Relaxed structures: H4Pb2CuO4Cl2

In H4Pb2CuO4Cl2, every Cl atom was replaced by Br or I. Each began in the structure of H4Pb2CuO4Cl2, and the atoms and the lattice relaxed within its symmetry.

H4Pb2CuO4Cl2 (P4mm), spin-polarized, relaxed in r2SCAN (VASP):
{"group": "P4mm", "cell": {"a": 5.871, "c": 5.512}, "sites": [["Cl", "1a", 0, 0, 0.4906], ["Cl", "1b", 0.5, 0.5, 0.4161], ["Cu", "1a", 0, 0, 0.0295], ["H", "4d", 0.2996, 0.2996, 0.1176], ["O", "4d", 0.2345, 0.2345, 0.9704], ["Pb", "2c", 0, 0.5, 0.7318]]}

H4Pb2CuO4Br2 (P4mm), spin-polarized, relaxed in r2SCAN (VASP):
{"group": "P4mm", "cell": {"a": 5.941, "c": 5.822}, "sites": [["Br", "1a", 0, 0, 0.4848], ["Br", "1b", 0.5, 0.5, 0.4246], ["Cu", "1a", 0, 0, 0.0194], ["H", "4d", 0.2929, 0.2929, 0.1126], ["O", "4d", 0.2323, 0.2323, 0.9698], ["Pb", "2c", 0, 0.5, 0.7468]]}

H4Pb2CuO4I2 (P4mm), spin-polarized, relaxed in PBEsol (VASP):
{"group": "P4mm", "cell": {"a": 5.992, "c": 6.126}, "sites": [["Cu", "1a", 0, 0, 0.0124], ["H", "4d", 0.2883, 0.2883, 0.1088], ["I", "1a", 0, 0, 0.4802], ["I", "1b", 0.5, 0.5, 0.4273], ["O", "4d", 0.2303, 0.2303, 0.9686], ["Pb", "2c", 0, 0.5, 0.7612]]}

H4Pb2CuO4Br2 (P4mm), held on the lattice of H4Pb2CuO4Cl2, spin-polarized, relaxed in r2SCAN (VASP):
{"group": "P4mm", "cell": {"a": 5.867, "c": 5.513}, "sites": [["Br", "1a", 0, 0, 0.4855], ["Br", "1b", 0.5, 0.5, 0.4293], ["Cu", "1a", 0, 0, 0.02], ["H", "4d", 0.2971, 0.2971, 0.1186], ["O", "4d", 0.2348, 0.2348, 0.9689], ["Pb", "2c", 0, 0.5, 0.7336]]}

H4Pb2CuO4Br2 (P4mm), held on the lattice of H4Pb2CuO4Cl2, spin-polarized, relaxed in PBEsol (VASP):
{"group": "P4mm", "cell": {"a": 5.823, "c": 5.464}, "sites": [["Br", "1a", 0, 0, 0.4866], ["Br", "1b", 0.5, 0.5, 0.4239], ["Cu", "1a", 0, 0, 0.0211], ["H", "4d", 0.2998, 0.2998, 0.1214], ["O", "4d", 0.2358, 0.2358, 0.9682], ["Pb", "2c", 0, 0.5, 0.7309]]}
